Relaxed structures from a DFT study of Li on Zn's site in ZnTe (F-43m)

They can include metastable forms and reference structures, such as a clean host or a free molecule. Learned potentials proposed many of the starting structures, and made any amorphous part.

A periodic cell (LiTe27Zn26, charge -1), relaxed in r2SCAN+rVV10:
54
Lattice="9.1221 0 -9.1221 0 9.1221 -9.1221 9.1221 9.1221 0" pbc="T T T"
Zn 12.139 12.153 -18.206
Zn 15.211 15.218 -18.205
Te 10.619 10.631 -16.748
Te 13.677 13.671 -16.728
Te 16.702 16.714 -16.699
Zn 12.139 9.177 -15.225
Zn 9.152 12.149 -15.228
Zn 15.197 12.171 -15.194
Zn 12.166 15.199 -15.201
Zn 18.207 15.221 -15.203
Zn 15.205 18.219 -15.207
Te 10.643 7.604 -13.694
Te 7.595 10.644 -13.692
Te 13.684 10.63 -13.683
Te 10.64 13.667 -13.694
Te 16.726 13.673 -13.675
Te 13.682 16.717 -13.684
Zn 12.16 6.098 -12.158
Zn 9.121 9.13 -12.174
Zn 6.09 12.171 -12.154
Zn 12.172 12.168 -12.17
Zn 9.171 15.214 -12.156
Zn 15.201 15.2 -12.162
Zn 12.165 18.222 -12.156
Zn 15.226 9.168 -12.14
Zn 18.212 12.152 -12.141
Te 10.67 16.713 -10.662
Te 10.645 4.555 -10.646
Te 7.599 7.602 -10.641
Te 13.694 7.599 -10.641
Te 4.554 10.648 -10.643
Te 10.641 10.64 -10.642
Te 16.739 10.64 -10.626
Te 7.605 13.698 -10.641
Te 13.686 13.673 -10.639
Zn 15.22 12.152 -9.157
Zn 12.162 15.222 -9.153
Zn 9.121 6.076 -9.122
Zn 6.069 9.131 -9.119
Zn 12.174 9.128 -9.12
Zn 9.125 12.183 -9.117
Li 9.117 18.188 -9.128
Te 7.594 4.555 -7.601
Te 4.551 7.604 -7.597
Te 10.641 7.599 -7.603
Te 7.604 10.64 -7.6
Te 13.688 10.645 -7.598
Te 10.643 13.7 -7.599
Zn 3.035 3.05 -6.084
Zn 6.088 6.1 -6.081
Zn 9.124 9.127 -6.066
Te 4.562 4.566 -4.559
Te 10.647 10.644 -4.551
Te 7.606 7.599 -4.544

A periodic cell (LiTe64Zn63, charge -1), relaxed in r2SCAN+rVV10:
128
Lattice="-12.1628 0 12.1628 0 12.1628 12.1628 -12.1628 12.1628 0" pbc="T T T"
Te -4.56 4.562 4.56
Te -7.603 7.605 4.561
Te -10.642 10.641 4.551
Te -13.684 13.684 4.551
Zn -6.083 6.087 6.081
Zn -9.131 9.136 6.075
Zn -12.163 12.165 6.062
Zn -15.195 15.199 6.073
Te -7.604 4.562 7.604
Te -10.643 7.601 7.601
Te -4.561 7.605 7.603
Te -13.683 10.644 7.599
Te -7.601 10.645 7.601
Te -16.725 13.685 7.601
Te -10.644 13.682 7.598
Te -13.684 16.725 7.6
Zn -9.133 6.079 9.131
Zn -3.034 6.093 9.129
Zn -12.168 9.122 9.119
Zn -6.077 9.135 9.13
Zn -15.207 12.163 9.119
Zn -9.12 12.17 9.119
Zn -18.253 15.2 9.131
Zn -12.16 15.21 9.118
Te -10.642 4.551 10.642
Te -13.682 7.598 10.644
Te -7.601 7.601 10.643
Te -16.727 10.644 10.644
Te -10.642 10.642 10.642
Te -4.552 10.641 10.641
Te -19.774 13.684 10.642
Te -13.684 13.685 10.642
Te -7.598 13.682 10.644
Te -16.726 16.725 10.642
Te -10.643 16.727 10.644
Te -13.685 19.774 10.642
Zn -12.164 6.065 12.162
Zn -6.088 6.079 12.169
Zn -15.207 9.122 12.159
Zn -9.121 9.122 12.166
Zn -18.264 12.166 12.164
Zn -12.164 12.166 12.163
Zn -6.063 12.165 12.162
Zn -21.303 15.19 12.201
Zn -15.207 15.21 12.167
Zn -9.12 15.21 12.159
Zn -12.164 18.266 12.163
Zn -15.198 21.295 12.2
Li -12.163 24.293 12.161
Te -13.684 4.551 13.684
Te -16.725 7.601 13.683
Te -10.644 7.598 13.682
Te -19.775 10.642 13.684
Te -13.684 10.642 13.684
Te -7.599 10.644 13.682
Te -22.806 13.685 13.682
Te -16.728 13.683 13.683
Te -10.642 13.684 13.684
Te -4.552 13.685 13.685
Te -19.763 16.726 13.685
Te -13.682 16.728 13.683
Te -7.6 16.726 13.684
Te -16.736 19.752 13.683
Te -10.642 19.775 13.684
Te -13.701 22.792 13.696
Zn -15.195 6.079 15.194
Zn -18.251 9.136 15.196
Zn -12.16 9.122 15.205
Zn -21.303 12.206 15.186
Zn -15.207 12.171 15.207
Zn -9.12 12.162 15.206
Zn -24.29 15.189 15.184
Zn -18.252 15.209 15.207
Zn -12.168 15.21 15.207
Zn -6.075 15.2 15.194
Zn -21.284 18.241 15.205
Zn -15.209 18.252 15.207
Zn -9.131 18.256 15.196
Zn -18.241 21.283 15.205
Zn -12.203 21.298 15.194
Zn -15.197 24.293 15.194
Te -13.683 7.601 16.725
Te -16.725 10.644 16.725
Te -10.643 10.643 16.727
Te -19.761 13.684 16.728
Te -13.682 13.682 16.729
Te -7.601 13.685 16.726
Te -22.803 16.725 16.725
Te -16.725 16.724 16.726
Te -10.643 16.726 16.726
Te -19.764 19.762 16.724
Te -13.684 19.754 16.735
Te -16.732 22.803 16.732
Zn -12.157 6.078 18.237
Zn -15.196 9.135 18.25
Zn -18.246 12.174 18.242
Zn -6.082 12.16 18.244
Zn -21.283 15.208 18.237
Zn -18.245 18.245 18.244
Zn -12.171 18.243 18.249
Zn -21.283 21.283 18.248
Zn -15.207 21.283 18.24
Zn -12.164 12.165 18.264
Zn -15.208 15.208 18.251
Zn -9.132 15.2 18.252
Te -13.684 10.641 19.775
Te -16.729 13.682 19.759
Te -10.642 13.684 19.775
Te -19.763 16.723 19.764
Te -13.685 16.726 19.763
Te -22.806 19.751 19.752
Te -16.725 19.763 19.764
Te -19.757 22.803 19.757
Zn -15.188 12.205 21.3
Zn -18.238 15.208 21.28
Zn -12.202 15.19 21.302
Zn -15.207 18.241 21.282
Zn -21.281 18.251 21.28
Zn -24.288 21.295 21.291
Zn -18.249 21.283 21.282
Zn -21.293 24.293 21.294
Te -13.684 13.685 22.805
Te -16.726 16.726 22.803
Te -19.753 19.753 22.805
Te -22.79 22.79 22.788
Zn -15.188 15.19 24.287
Zn -18.24 18.242 24.319
Zn -21.292 21.296 24.288

A periodic cell (LiTe27Zn26, charge -1), relaxed in HSE06:
54
Lattice="9.1221 0 -9.1221 0 9.1221 -9.1221 9.1221 9.1221 0" pbc="T T T"
Zn 12.134 12.145 -18.207
Zn 15.215 15.222 -18.204
Te 10.609 10.62 -16.759
Te 13.676 13.67 -16.73
Te 16.712 16.723 -16.711
Zn 12.133 9.176 -15.231
Zn 9.155 12.142 -15.234
Zn 15.197 12.172 -15.193
Zn 12.167 15.198 -15.199
Zn 18.206 15.226 -15.21
Zn 15.212 18.22 -15.212
Te 10.641 7.602 -13.693
Te 7.595 10.646 -13.692
Te 13.683 10.627 -13.684
Te 10.634 13.668 -13.693
Te 16.73 13.673 -13.675
Te 13.682 16.721 -13.683
Zn 12.16 6.101 -12.156
Zn 9.12 9.132 -12.174
Zn 6.091 12.172 -12.153
Zn 12.172 12.17 -12.171
Zn 9.169 15.221 -12.151
Zn 15.201 15.2 -12.164
Zn 12.157 18.221 -12.15
Zn 15.233 9.171 -12.134
Zn 18.211 12.145 -12.135
Te 10.659 16.722 -10.652
Te 10.645 4.554 -10.647
Te 7.6 7.6 -10.643
Te 13.695 7.602 -10.64
Te 4.553 10.647 -10.645
Te 10.642 10.642 -10.643
Te 16.748 10.629 -10.614
Te 7.605 13.697 -10.641
Te 13.687 13.673 -10.637
Zn 15.228 12.147 -9.155
Zn 12.157 15.225 -9.155
Zn 9.121 6.075 -9.121
Zn 6.071 9.132 -9.121
Zn 12.175 9.13 -9.119
Zn 9.124 12.183 -9.118
Li 9.116 18.183 -9.129
Te 7.596 4.554 -7.598
Te 4.551 7.603 -7.6
Te 10.642 7.598 -7.6
Te 7.603 10.642 -7.599
Te 13.69 10.645 -7.597
Te 10.642 13.698 -7.599
Zn 3.036 3.05 -6.085
Zn 6.088 6.101 -6.082
Zn 9.126 9.13 -6.065
Te 4.562 4.564 -4.559
Te 10.648 10.646 -4.551
Te 7.607 7.6 -4.546

A periodic cell (LiTe27Zn26, net moment 1 μB), relaxed in HSE06:
54
Lattice="9.1221 0 -9.1221 0 9.1221 -9.1221 9.1221 9.1221 0" pbc="T T T"
Zn 12.134 12.153 -18.208
Zn 15.203 15.219 -18.208
Te 10.613 10.617 -16.754
Te 13.67 13.663 -16.727
Te 16.689 16.697 -16.687
Zn 12.138 9.18 -15.228
Zn 9.157 12.152 -15.233
Zn 15.195 12.174 -15.194
Zn 18.212 15.221 -15.198
Zn 15.204 18.24 -15.203
Te 10.643 7.599 -13.694
Te 7.598 10.644 -13.691
Te 13.682 10.624 -13.684
Te 10.639 13.662 -13.697
Te 16.725 13.666 -13.672
Te 13.682 16.715 -13.684
Zn 6.082 6.086 -12.16
Zn 12.159 6.106 -12.156
Zn 3.043 9.118 -12.158
Zn 9.122 9.135 -12.174
Zn 12.172 12.172 -12.171
Zn 9.163 15.218 -12.162
Zn 15.227 9.178 -12.139
Zn 18.212 12.158 -12.136
Te 10.682 16.697 -10.674
Te 10.645 4.55 -10.644
Te 7.601 7.599 -10.641
Te 13.695 7.598 -10.641
Te 4.556 10.645 -10.644
Te 10.642 10.638 -10.642
Te 16.743 10.631 -10.621
Te 7.605 13.695 -10.639
Te 13.692 13.666 -10.64
Zn 15.227 12.158 -9.153
Zn 12.168 15.221 -9.15
Zn 9.122 6.081 -9.121
Zn 6.07 9.135 -9.12
Zn 12.175 9.134 -9.12
Zn 9.124 12.185 -9.118
Li 9.112 18.171 -9.132
Te 7.598 4.55 -7.599
Te 4.552 7.599 -7.598
Te 10.641 7.598 -7.603
Te 7.602 10.638 -7.599
Te 13.689 10.644 -7.598
Te 10.643 13.695 -7.6
Zn 3.038 3.06 -6.082
Zn 6.089 6.106 -6.081
Zn 12.163 6.084 -6.081
Zn 9.124 9.134 -6.067
Te 4.562 4.564 -4.558
Te 10.646 10.644 -4.551
Te 7.604 7.597 -4.545
Zn 6.09 3.06 -3.033

A periodic cell (LiTe27Zn26, charge -1), relaxed in DD-RSH-CAM:
54
Lattice="9.1221 0 -9.1221 0 9.1221 -9.1221 9.1221 9.1221 0" pbc="T T T"
Zn 12.128 12.139 -18.207
Zn 15.22 15.227 -18.203
Te 10.593 10.605 -16.774
Te 13.676 13.67 -16.735
Te 16.726 16.738 -16.725
Zn 12.127 9.177 -15.237
Zn 9.155 12.136 -15.239
Zn 15.196 12.171 -15.193
Zn 12.167 15.197 -15.199
Zn 18.205 15.23 -15.214
Zn 15.216 18.22 -15.216
Te 10.642 7.603 -13.695
Te 7.595 10.648 -13.693
Te 13.683 10.623 -13.683
Te 10.631 13.668 -13.694
Te 16.734 13.673 -13.675
Te 13.682 16.724 -13.683
Zn 12.161 6.101 -12.157
Zn 9.12 9.131 -12.176
Zn 6.091 12.173 -12.153
Zn 12.172 12.17 -12.172
Zn 15.2 15.199 -12.164
Zn 15.238 9.172 -12.129
Zn 18.21 12.139 -12.129
Zn 9.17 15.225 -12.146
Zn 12.153 18.221 -12.146
Te 10.646 4.554 -10.648
Te 7.6 7.601 -10.643
Te 13.698 7.603 -10.641
Te 4.552 10.649 -10.645
Te 10.642 10.643 -10.642
Te 16.764 10.614 -10.598
Te 7.605 13.7 -10.641
Te 13.687 13.673 -10.633
Te 10.645 16.737 -10.637
Zn 15.233 12.141 -9.156
Zn 12.152 15.229 -9.155
Zn 9.121 6.073 -9.121
Zn 6.069 9.131 -9.12
Zn 12.176 9.129 -9.119
Zn 9.124 12.184 -9.118
Li 9.116 18.181 -9.13
Te 7.595 4.553 -7.597
Te 4.549 7.604 -7.598
Te 10.642 7.599 -7.6
Te 7.603 10.643 -7.599
Te 13.691 10.647 -7.597
Te 10.642 13.701 -7.599
Zn 3.035 3.05 -6.085
Zn 6.088 6.101 -6.081
Zn 9.125 9.129 -6.063
Te 4.562 4.565 -4.559
Te 7.606 7.6 -4.544
Te 10.649 10.648 -4.55

A periodic cell (LiTe27Zn26, net moment 1 μB), relaxed in DD-RSH-CAM:
54
Lattice="9.1221 0 -9.1221 0 9.1221 -9.1221 9.1221 9.1221 0" pbc="T T T"
Zn 12.124 12.144 -18.207
Zn 15.209 15.225 -18.211
Te 10.589 10.587 -16.778
Te 13.672 13.664 -16.73
Te 16.712 16.717 -16.711
Zn 12.13 9.178 -15.235
Zn 9.159 12.142 -15.243
Zn 15.195 12.171 -15.193
Zn 18.215 15.227 -15.205
Te 10.643 7.601 -13.692
Te 7.602 10.647 -13.689
Te 13.681 10.62 -13.684
Te 10.635 13.663 -13.695
Te 16.729 13.667 -13.674
Te 13.682 16.718 -13.683
Zn 6.084 6.085 -12.159
Zn 12.161 6.106 -12.157
Zn 3.034 9.124 -12.15
Zn 9.124 9.134 -12.172
Zn 12.171 12.17 -12.171
Zn 9.159 15.224 -12.156
Zn 15.234 9.176 -12.132
Zn 18.21 12.149 -12.125
Te 10.658 16.717 -10.65
Te 10.646 4.552 -10.646
Te 7.603 7.601 -10.641
Te 13.695 7.602 -10.641
Te 4.557 10.647 -10.641
Te 10.642 10.641 -10.642
Te 16.766 10.601 -10.596
Te 7.606 13.695 -10.639
Te 13.69 13.667 -10.637
Zn 15.238 12.15 -9.154
Zn 9.122 6.08 -9.121
Zn 6.073 9.134 -9.118
Zn 12.173 9.133 -9.121
Zn 9.124 12.183 -9.119
Zn 12.162 15.226 -9.147
Li 9.112 18.17 -9.132
Te 7.597 4.552 -7.596
Te 4.553 7.601 -7.598
Te 10.64 7.601 -7.602
Te 7.603 10.641 -7.599
Te 13.688 10.647 -7.601
Te 10.642 13.694 -7.6
Zn 6.092 0.002 -6.089
Zn 3.038 3.059 -6.082
Zn 6.088 6.106 -6.08
Zn 12.161 6.083 -6.083
Zn 9.123 9.133 -6.068
Te 4.562 4.564 -4.559
Te 10.642 10.646 -4.553
Te 7.604 7.6 -4.546
Zn 6.09 3.06 -3.033
